Computed properties of CoNi6AgAl8 (Cmmm)

This crystal was derived from PtNi6AgAl8 (Cmmm; itself made from PtNi3Al4 by substitution) by replacing Pt by Co.

The geometry is from PBEsol (VASP, 450 eV cutoff) under symmetry constraints. Single-point runs followed with r2SCAN (VASP). Values from the machine-learned potential PET-OMat-S follow a separate relaxation.

Computing times, on virtual CPUs of a shared Intel Xeon server
Method | k-points | One run
PBEsol (VASP) | 10×5×5 | 3.8 min on 8 CPUs
r2SCAN (VASP) | 10×5×5 | 8.1 min on 12 CPUs
PET-OMat-S | n/a | under 1 s on 1 CPU
One run is the wall time to compute the 16-atom cell from scratch, at fixed geometry with those k-points, plus any analysis of its bands, orbitals and charges, which differs between methods.

The density of states is a broadened average over interpolated bands, and can be 20% or more from the value at the Fermi level itself. The spins were started parallel, and another order may lie lower.

Orthorhombic, Cmmm (No. 65), with a = 5.810 Å, b = 23.380 Å, c = 2.865 Å
Al 8p (0.230, 0.0678, 0), 8p (0.255, 0.1891, 0)
Ni 4j (0, 0.1308, 1/2), 4j (0, 0.2493, 1/2), 4j (0, 0.3746, 1/2)
Ag 2c (0, 1/2, 1/2)
Co 2d (0, 0, 1/2)

Property | Method and value
Formation energy (eV/atom) | PBEsol gives −0.580, PET-OMat-S gives −0.552
Spin moment per atom (μB) | PBEsol gives 0.02, r2SCAN gives 0.06
Volume per atom (Å³) | PBEsol gives 12.16, PET-OMat-S gives 12.50
Bulk modulus (GPa) | PET-OMat-S gives 150
Density of states within 0.4 eV of E_F (states/eV per atom) | PBEsol gives 0.43, r2SCAN gives 0.38

It has no band gap in PBEsol, and the states at the Fermi level are mainly Ni d and Co d. The force field EAM has no result, as it relaxes the crystal to another structure.

At 0 K, PET-OMat-S finds no imaginary vibration in a supercell of 32 atoms.